Computed properties of Ga5AsSb4 (P4/mmm)

Ga5AsSb4 was built from In5AsSb4 (P4/mmm; itself made from InSb by substitution) by replacing In by Ga.

Method
The geometry is from LDA (our DFT code, 420 eV cutoff) under symmetry constraints. Values from the machine-learned potential PET-OMAD-S follow a separate relaxation.

Computing times, on virtual CPUs of a shared Intel Xeon (Granite Rapids) server
Method | k-points | One run
LDA (our DFT code) | 9×9×2 | 89 s on 1 CPU
LAK (VASP) | 9×9×2 | not given
PET-OMAD-S | n/a | under 1 s on 1 CPU
One run is the wall time to compute the 10-atom cell from scratch, at fixed geometry with those k-points, plus any analysis of its bands, orbitals and charges, which differs between methods.

A machine-learned potential finds that this structure, once disturbed, distorts and gains at least 110 meV per atom. The density of states is a broadened average over interpolated bands, and can be 20% or more from the value at the Fermi level itself.

Structure
data_Ga5AsSb4
_symmetry_space_group_name_H-M 'P4/mmm'
_symmetry_Int_Tables_number 123
_cell_length_a 3.641
_cell_length_b 3.641
_cell_length_c 15.847
_cell_angle_alpha 90
_cell_angle_beta 90
_cell_angle_gamma 90
loop_
_atom_site_label
_atom_site_fract_x
_atom_site_fract_y
_atom_site_fract_z
As1 0.5 0.5 0
Ga1 0 0 0.0847
Ga2 0 0 0.29
Ga3 0 0 0.5
Sb1 0.5 0.5 0.1916
Sb2 0.5 0.5 0.3984

Properties
Formation energy (eV/atom): LDA gives 0.138, PET-OMAD-S gives 0.117
Volume per atom (Å³): LDA gives 21.01, PET-OMAD-S gives 21.79
Density of states at E_F (states/eV per atom): LDA gives 0.49

It has no band gap in LDA, and the states at the Fermi level are mainly Sb p and Ga p.

Stability
At 0 K, PET-OMAD-S finds it unstable, with imaginary vibration at the zone centre (down to 35i cm⁻¹). In LDA it is unstable against its elements.